Crystal record: La3ZnN (P4/mmm)

The starting structure is a calculated one from the Alexandria database (agm003109643).

Structure relaxed by r2SCAN in our DFT code. Relaxed separately: PBEsol (our DFT code).

Computing times, on virtual CPUs of a shared AMD EPYC server
Method | k-points | One run
r2SCAN (our DFT code) | 9×9×4 | 38 s on 1 CPU
PBEsol (our DFT code) | 9×9×4 | 21 s on 1 CPU
TM (VASP) | 9×9×4 | not given
HSE06 (our DFT code) | 7×7×3 | 49 s on 2 CPUs
One run is the wall time to compute the 5-atom cell from scratch, at fixed geometry with those k-points, plus any analysis of its bands, orbitals and charges, which differs between methods.

The plasma energy is the unscreened one, from the bands' slopes on the Fermi surface, which was sampled on a fine grid of its own, and not on the k-mesh. It is not the plasmon's energy, which is shifted by transitions between bands. Among metals that have been measured, Drude fits to optical data mostly come within 10% of such values for simple and noble metals. They are up to about 40% lower for transition metals and their compounds, and lower still for strongly correlated ones. The mean over directions is a root mean square. The resistivity is only the part that phonons cause in a perfect, ordered crystal, by the Boltzmann equation with harmonic phonons and no thermal expansion. In tests, half of 74 compounds measured 1.1 to 2 times r2SCAN's value, or 1.2 to 2.1 times PBEsol's, in part from their defects. A quarter measured more, carbides often several times as much, and a few about a third less than was computed. With a mean free path under about 3 nm a real metal's resistivity begins to saturate. That is left out, and may be why PBEsol puts titanium's and vanadium's about 25% high. Vanadium's is 60% high in r2SCAN, which makes its coupling too strong. The mean over directions is the inverse of the mean conductivity, and is near a polycrystal's value.

data_La3ZnN
_symmetry_space_group_name_H-M 'P4/mmm'
_symmetry_Int_Tables_number 123
_cell_length_a 3.846
_cell_length_b 3.846
_cell_length_c 8.284
_cell_angle_alpha 90
_cell_angle_beta 90
_cell_angle_gamma 90
loop_
_atom_site_label
_atom_site_fract_x
_atom_site_fract_y
_atom_site_fract_z
N1 0.5 0.5 0
Zn1 0 0 0.5
La1 0 0 0
La2 0.5 0.5 0.2894

At 0 K, r2SCAN finds no imaginary vibration in a supercell of 160 atoms, though the machine-learned potential PET-OMat-S finds a vibration that is very soft or unstable.

Method | Formation energy (eV/atom) | Volume per atom (Å³) | Resistivity from phonons at 300 K (mean over directions), in μΩ cm | Drude plasma energy (mean over directions), in eV
r2SCAN | −0.753 | 24.51 | 70.2 | 4.12
PBEsol | −0.707 | 23.38 | 37.9 | 4.40

It has no band gap in r2SCAN, and the states at the Fermi level are mainly La d. It has none in HSE06 either. SCAN in the program GPAW has no result, as it didn't converge within the allowed steps.